Relaxed structures: AlGa3S4I4

In AlGa3S4I4, every I atom was replaced by Cl or Br. Each began in the structure of AlGa3S4I4, and the atoms and the lattice relaxed within its symmetry.

AlGa3S4I4 (Cm), relaxed in HSE06+D3 (VASP):
{"group": "Cm", "cell": {"a": 10.436, "b": 7.629, "c": 9.168, "beta": 90.21}, "sites": [["Al", "2a", 0.4963, 0.5, 0.8911], ["Ga", "2a", 0.4988, 0, 0.8882], ["Ga", "4b", 0.2481, 0.2499, 0.1102], ["I", "2a", 0.1071, 0, 0.6544], ["I", "2a", 0.1088, 0.5, 0.6493], ["I", "4b", 0.36, 0.2499, 0.3489], ["S", "2a", 0.1176, 0, 0.0981], ["S", "2a", 0.1177, 0.5, 0.1003], ["S", "4b", 0.3693, 0.2517, 0.9002]]}

AlGa3S4I4 (Cm), relaxed in LDA (GPAW):
{"group": "Cm", "cell": {"a": 10.261, "b": 7.529, "c": 8.522, "beta": 90.22}, "sites": [["Al", "2a", 0.493, 0.5, 0.8861], ["Ga", "2a", 0.4964, 0, 0.8844], ["Ga", "4b", 0.245, 0.2497, 0.1148], ["I", "2a", 0.1146, 0, 0.6372], ["I", "2a", 0.1214, 0.5, 0.6354], ["I", "4b", 0.3708, 0.2498, 0.3641], ["S", "2a", 0.1094, 0, 0.1133], ["S", "2a", 0.1103, 0.5, 0.1177], ["S", "4b", 0.3622, 0.2515, 0.8841]]}

AlGa3S4Cl4 (Cm), relaxed in rVV10 (VASP) (doubtful: two programs disagree under rVV10):
{"group": "Cm", "cell": {"a": 10.534, "b": 7.378, "c": 7.34, "beta": 90.07}, "sites": [["Al", "2a", 0.4979, 0.5, 0.8658], ["Cl", "2a", 0.1141, 0, 0.6321], ["Cl", "2a", 0.1188, 0.5, 0.6315], ["Cl", "4b", 0.3669, 0.2482, 0.3707], ["Ga", "2a", 0.4975, 0, 0.8709], ["Ga", "4b", 0.2468, 0.2503, 0.1299], ["S", "2a", 0.1096, 0, 0.1375], ["S", "2a", 0.11, 0.5, 0.147], ["S", "4b", 0.363, 0.2529, 0.857]]}

AlGa3S4Cl4 (Cm), relaxed in r2SCAN+D3(BJ) (our DFT code) (doubtful: two programs disagree under rVV10):
{"group": "Cm", "cell": {"a": 10.469, "b": 7.293, "c": 7.409, "beta": 90.09}, "sites": [["Al", "2a", 0.4988, 0.5, 0.8679], ["Cl", "2a", 0.1108, 0, 0.6357], ["Cl", "2a", 0.114, 0.5, 0.6364], ["Cl", "4b", 0.363, 0.249, 0.3656], ["Ga", "2a", 0.4982, 0, 0.8729], ["Ga", "4b", 0.2478, 0.2501, 0.1282], ["S", "2a", 0.1134, 0, 0.131], ["S", "2a", 0.1136, 0.5, 0.138], ["S", "4b", 0.3654, 0.2517, 0.8652]]}

AlGa3S4Cl4 (Cm), relaxed in LDA (GPAW):
{"group": "Cm", "cell": {"a": 10.285, "b": 7.212, "c": 7.146, "beta": 90.07}, "sites": [["Al", "2a", 0.4973, 0.5, 0.866], ["Cl", "2a", 0.117, 0, 0.6306], ["Cl", "2a", 0.1224, 0.5, 0.6327], ["Cl", "4b", 0.3706, 0.2483, 0.3706], ["Ga", "2a", 0.4964, 0, 0.8734], ["Ga", "4b", 0.2458, 0.2504, 0.1285], ["S", "2a", 0.1072, 0, 0.1429], ["S", "2a", 0.1076, 0.5, 0.1532], ["S", "4b", 0.3602, 0.2523, 0.8516]]}

AlGa3S4Br4 (Cm), relaxed in rVV10 (VASP):
{"group": "Cm", "cell": {"a": 10.648, "b": 7.474, "c": 7.792, "beta": 90.11}, "sites": [["Al", "2a", 0.496, 0.5, 0.8747], ["Br", "2a", 0.1143, 0, 0.6318], ["Br", "2a", 0.1187, 0.5, 0.629], ["Br", "4b", 0.3675, 0.2491, 0.3714], ["Ga", "2a", 0.4967, 0, 0.8762], ["Ga", "4b", 0.2458, 0.2502, 0.1235], ["S", "2a", 0.1105, 0, 0.1273], ["S", "2a", 0.1108, 0.5, 0.1345], ["S", "4b", 0.3637, 0.2529, 0.8683]]}

AlGa3S4Br4 (Cm), relaxed in r2SCAN+D3(BJ) (our DFT code):
{"group": "Cm", "cell": {"a": 10.543, "b": 7.383, "c": 7.884, "beta": 90.12}, "sites": [["Al", "2a", 0.4971, 0.5, 0.8764], ["Br", "2a", 0.1109, 0, 0.6368], ["Br", "2a", 0.1138, 0.5, 0.6357], ["Br", "4b", 0.3634, 0.2496, 0.3648], ["Ga", "2a", 0.4976, 0, 0.8784], ["Ga", "4b", 0.247, 0.25, 0.1218], ["S", "2a", 0.1143, 0, 0.1207], ["S", "2a", 0.1144, 0.5, 0.1258], ["S", "4b", 0.3662, 0.2516, 0.8764]]}

AlGa3S4Br4 (Cm), relaxed in LDA (GPAW):
{"group": "Cm", "cell": {"a": 10.415, "b": 7.297, "c": 7.556, "beta": 90.11}, "sites": [["Al", "2a", 0.4955, 0.5, 0.8745], ["Br", "2a", 0.1166, 0, 0.6298], ["Br", "2a", 0.1216, 0.5, 0.6298], ["Br", "4b", 0.3706, 0.2493, 0.3716], ["Ga", "2a", 0.4958, 0, 0.878], ["Ga", "4b", 0.2451, 0.2502, 0.1227], ["S", "2a", 0.1086, 0, 0.1328], ["S", "2a", 0.109, 0.5, 0.1404], ["S", "4b", 0.3614, 0.2521, 0.8631]]}

AlGa3S4Br4 (Cm), held on the lattice of AlGa3S4I4, relaxed in HSE06+D3 (VASP):
{"group": "Cm", "cell": {"a": 10.437, "b": 7.628, "c": 9.173, "beta": 90.21}, "sites": [["Al", "2a", 0.4992, 0.5, 0.8909], ["Br", "2a", 0.1036, 0, 0.678], ["Br", "2a", 0.1049, 0.5, 0.674], ["Br", "4b", 0.3561, 0.2496, 0.3253], ["Ga", "2a", 0.5, 0, 0.8909], ["Ga", "4b", 0.2498, 0.25, 0.1083], ["S", "2a", 0.1195, 0.5, 0.1024], ["S", "2a", 0.1196, 0, 0.099], ["S", "4b", 0.3714, 0.252, 0.8988]]}

AlGa3S4Br4 (Cm), held on the lattice of AlGa3S4I4, relaxed in rVV10 (VASP):
{"group": "Cm", "cell": {"a": 10.464, "b": 7.726, "c": 8.813, "beta": 90.19}, "sites": [["Al", "2a", 0.4986, 0.5, 0.8846], ["Br", "2a", 0.1076, 0, 0.661], ["Br", "2a", 0.1105, 0.5, 0.656], ["Br", "4b", 0.3608, 0.2493, 0.3433], ["Ga", "2a", 0.4999, 0, 0.8848], ["Ga", "4b", 0.2491, 0.25, 0.1144], ["S", "2a", 0.1147, 0, 0.1084], ["S", "2a", 0.1148, 0.5, 0.1141], ["S", "4b", 0.3677, 0.253, 0.8879]]}

AlGa3S4Br4 (Cm), held on the lattice of AlGa3S4I4, relaxed in r2SCAN+D3(BJ) (our DFT code):
{"group": "Cm", "cell": {"a": 10.29, "b": 7.635, "c": 9.022, "beta": 90.2}, "sites": [["Al", "2a", 0.4991, 0.5, 0.8876], ["Br", "2a", 0.1053, 0, 0.6708], ["Br", "2a", 0.1068, 0.5, 0.668], ["Br", "4b", 0.3579, 0.2497, 0.3316], ["Ga", "2a", 0.5, 0, 0.8884], ["Ga", "4b", 0.2497, 0.2498, 0.1113], ["S", "2a", 0.1178, 0, 0.1019], ["S", "2a", 0.1179, 0.5, 0.1057], ["S", "4b", 0.3696, 0.2516, 0.8959]]}

AlGa3S4Br4 (Cm), held on the lattice of AlGa3S4I4, relaxed in LDA (GPAW):
{"group": "Cm", "cell": {"a": 10.258, "b": 7.529, "c": 8.524, "beta": 90.22}, "sites": [["Al", "2a", 0.4973, 0.5, 0.8843], ["Br", "2a", 0.1099, 0, 0.6594], ["Br", "2a", 0.1149, 0.5, 0.6587], ["Br", "4b", 0.3654, 0.2493, 0.342], ["Ga", "2a", 0.498, 0, 0.8868], ["Ga", "4b", 0.2476, 0.25, 0.1136], ["S", "2a", 0.1125, 0, 0.1133], ["S", "2a", 0.1128, 0.5, 0.1197], ["S", "4b", 0.3649, 0.2519, 0.8832]]}
